Crystal record: Gd15GaAl4 (R3)

The starting structure is that of Ag3Al (R3), with Ag replaced by Gd, and the Al on one of its sites replaced by Ga.

VASP relaxed the atoms and the lattice in PBE+U, with PBE PAW potentials (Al, Ga_d, Gd), a 520 eV cutoff, Gaussian smearing of 0.1 eV, U = 6 eV on Gd f and 3×3×3 k-points along the computed cell's own vectors. The spins are collinear and spin–orbit coupling is left out, so no moment has an orbital part. An atom's moment is the part within a sphere round it, so the atoms' moments needn't add up to the cell's.

Computing times, on virtual CPUs of a shared Intel Xeon server
Method | k-points | Work | Runs | Total CPU time
PBE+U (VASP) | 3×3×3 | 1 cell of 20 atoms, relaxed | 4 | 51 h
A total includes any relaxation, mostly from another method's geometry, and further runs for band edges, spin states, other properties or references, whose cells and meshes can differ.

The PBE+U formation energy is against the pure elements, each relaxed by the same method, and has no fitted corrections. In a test on known compounds, such values lay typically 0.05 eV per atom from measured enthalpies, and over 0.18 in one case of ten. It doesn't show whether the crystal is stable against other compounds.

The crystal is trigonal (R3). Its 20-atom cell in extended XYZ format, in Å:
20
Lattice="5.9261 3.4214 4.7532 -5.9261 3.4214 4.7532 0 -6.8429 4.7532" pbc="T T T"
Al 0.788 -4.034 6.245
Al 3.1 2.699 6.245
Al -3.887 1.335 6.245
Al 0 0 0.941
Ga 0 0 9.769
Gd -1.44 1.331 3.666
Gd -0.432 -1.913 3.666
Gd 1.873 0.582 3.666
Gd -0.942 3.655 10.082
Gd 1.134 5.216 7.756
Gd -0.549 1.979 6.993
Gd -1.439 -1.465 6.993
Gd -2.694 -2.643 10.082
Gd -5.084 -1.626 7.756
Gd 3.95 -3.589 7.756
Gd 1.988 -0.514 6.993
Gd 3.636 -1.012 10.082
Gd 2.138 2.138 9.221
Gd -2.921 0.783 9.221
Gd 0.782 -2.921 9.221

Spin moments in μB, in the same order of atoms:
PBE+U: −0.03 −0.03 −0.03 −0.01 −0.04 7.16 7.16 7.16 7.16 7.17 7.22 7.22 7.16 7.17 7.17 7.22 7.16 7.17 7.17 7.17

Net spin moment of the 20-atom cell: PBE+U gives 118.97 μB
Formation energy: PBE+U gives −0.150 eV/atom
Volume: PBE+U gives 28.91 Å³ per atom

In PBE+U the state given has parallel spins, and no gap or one of under 0.1 eV. Its spins started with sizes of 7 μB on Gd. The crystal was relaxed from a start with parallel spins. No other order was tried, so the true one is left open. The relaxation kept the symmetry of the atoms and their starting spins. Any distortions of under 0.02 Å were then averaged out.